Relaxed structures: Sc6ZrS8

One point defect at a time was put into Sc6ZrS8: S vacancy (5-fold site); Zr-on-S antisite (5-fold site); Sc vacancy. The perfect cell has 30 atoms. Its lattice was held, and the atoms relaxed.

A neutral S vacancy (5-fold site) in Sc6ZrS8 (Fm-3m), 30-atom cell, relaxed in r2SCAN:
{"group": "Amm2", "cell": {"a": 10.373, "b": 10.373, "c": 10.373}, "sites": [["S", "2a", 0, 0, 0.2532], ["S", "2a", 0, 0, 0.7445], ["S", "2b", 0.5, 0, 0.2551], ["S", "4c", 0.247, 0, 0.4987], ["S", "4c", 0.2543, 0, 0.9974], ["S", "4d", 0, 0.2481, 0.4994], ["S", "4e", 0.5, 0.2446, 0.998], ["S", "8f", 0.2505, 0.2495, 0.7507], ["Sc", "4c", 0.2436, 0, 0.7489], ["Sc", "4c", 0.2473, 0, 0.2471], ["Sc", "4d", 0, 0.2493, 0.7497], ["Sc", "4e", 0.5, 0.2459, 0.2485], ["Sc", "8f", 0.2558, 0.2464, 0.5009], ["Zr", "2a", 0, 0, 0.9984], ["Zr", "2b", 0.5, 0, 0.5111]]}

A neutral S vacancy (5-fold site) in Sc6ZrS8 (Fm-3m), 30-atom cell, relaxed in PBEsol:
{"group": "Amm2", "cell": {"a": 10.242, "b": 10.242, "c": 10.242}, "sites": [["S", "2a", 0, 0, 0.2546], ["S", "2a", 0, 0, 0.7423], ["S", "2b", 0.5, 0, 0.2483], ["S", "4c", 0.2457, 0, 0.5001], ["S", "4c", 0.2564, 0, 0.9986], ["S", "4d", 0, 0.2456, 0.5002], ["S", "4e", 0.5, 0.2439, 0.9993], ["S", "8f", 0.2509, 0.249, 0.7504], ["Sc", "4c", 0.2414, 0, 0.7512], ["Sc", "4c", 0.2477, 0, 0.2484], ["Sc", "4d", 0, 0.2491, 0.7505], ["Sc", "4e", 0.5, 0.2435, 0.2505], ["Sc", "8f", 0.2542, 0.2482, 0.5003], ["Zr", "2a", 0, 0, 0.9977], ["Zr", "2b", 0.5, 0, 0.501]]}

A neutral Zr-on-S antisite (5-fold site) in Sc6ZrS8 (Fm-3m), 30-atom cell, relaxed in r2SCAN:
{"group": "Amm2", "cell": {"a": 10.373, "b": 10.373, "c": 10.373}, "sites": [["S", "2a", 0, 0, 0.2426], ["S", "2a", 0, 0, 0.7345], ["S", "2b", 0.5, 0, 0.2431], ["S", "4c", 0.2471, 0, 0.4932], ["S", "4c", 0.2493, 0, 0.9904], ["S", "4d", 0, 0.246, 0.4915], ["S", "4e", 0.5, 0.2491, 0.4931], ["S", "8f", 0.2506, 0.2494, 0.7416], ["Sc", "4c", 0.2438, 0, 0.7431], ["Sc", "4c", 0.2507, 0, 0.2411], ["Sc", "4d", 0, 0.2492, 0.742], ["Sc", "4e", 0.5, 0.2443, 0.2435], ["Sc", "8f", 0.2497, 0.2496, 0.9913], ["Zr", "2a", 0, 0, 0.9874], ["Zr", "2b", 0.5, 0, 0.4863], ["Zr", "2b", 0.5, 0, 0.9986]]}

A neutral Zr-on-S antisite (5-fold site) in Sc6ZrS8 (Fm-3m), 30-atom cell, relaxed in PBEsol:
{"group": "Amm2", "cell": {"a": 10.242, "b": 10.242, "c": 10.242}, "sites": [["S", "2a", 0, 0, 0.2443], ["S", "2a", 0, 0, 0.732], ["S", "2b", 0.5, 0, 0.2434], ["S", "4c", 0.2449, 0, 0.4932], ["S", "4c", 0.2494, 0, 0.9902], ["S", "4d", 0, 0.2439, 0.4916], ["S", "4e", 0.5, 0.2491, 0.4933], ["S", "8f", 0.2508, 0.2492, 0.7416], ["Sc", "4c", 0.2428, 0, 0.7431], ["Sc", "4c", 0.2508, 0, 0.241], ["Sc", "4d", 0, 0.2492, 0.742], ["Sc", "4e", 0.5, 0.2429, 0.2436], ["Sc", "8f", 0.25, 0.2495, 0.9913], ["Zr", "2a", 0, 0, 0.9873], ["Zr", "2b", 0.5, 0, 0.0003], ["Zr", "2b", 0.5, 0, 0.4854]]}

A neutral Sc vacancy in Sc6ZrS8 (Fm-3m), 30-atom cell, relaxed in r2SCAN:
{"group": "C2/m", "cell": {"a": 10.373, "b": 10.373, "c": 10.373, "beta": 90.0}, "sites": [["S", "4g", 0, 0.2511, 0], ["S", "4h", 0, 0.2501, 0.5], ["S", "4i", 0.0002, 0.5, 0.7474], ["S", "4i", 0.0021, 0, 0.7495], ["S", "4i", 0.2471, 0, 0.9994], ["S", "4i", 0.2493, 0, 0.5012], ["S", "8j", 0.2499, 0.2465, 0.75], ["Sc", "2a", 0, 0, 0], ["Sc", "2c", 0, 0, 0.5], ["Sc", "2d", 0, 0.5, 0.5], ["Sc", "4e", 0.25, 0.25, 0], ["Sc", "4f", 0.25, 0.25, 0.5], ["Sc", "8j", 0.0001, 0.2526, 0.7521], ["Zr", "4i", 0.2483, 0.5, 0.754]]}

A neutral Sc vacancy in Sc6ZrS8 (Fm-3m), 30-atom cell, relaxed in PBEsol:
{"group": "C2/m", "cell": {"a": 10.242, "b": 10.242, "c": 10.242, "beta": 90.0}, "sites": [["S", "4g", 0, 0.2533, 0], ["S", "4h", 0, 0.2503, 0.5], ["S", "4i", 0.0003, 0.5, 0.2506], ["S", "4i", 0.0057, 0, 0.7498], ["S", "4i", 0.249, 0, 0.9989], ["S", "4i", 0.2495, 0, 0.5045], ["S", "8j", 0.2496, 0.2555, 0.25], ["Sc", "2a", 0, 0, 0], ["Sc", "2c", 0, 0, 0.5], ["Sc", "2d", 0, 0.5, 0.5], ["Sc", "4e", 0.25, 0.25, 0], ["Sc", "4f", 0.25, 0.25, 0.5], ["Sc", "8j", 0.0005, 0.2523, 0.7518], ["Zr", "4i", 0.2497, 0, 0.2482]]}
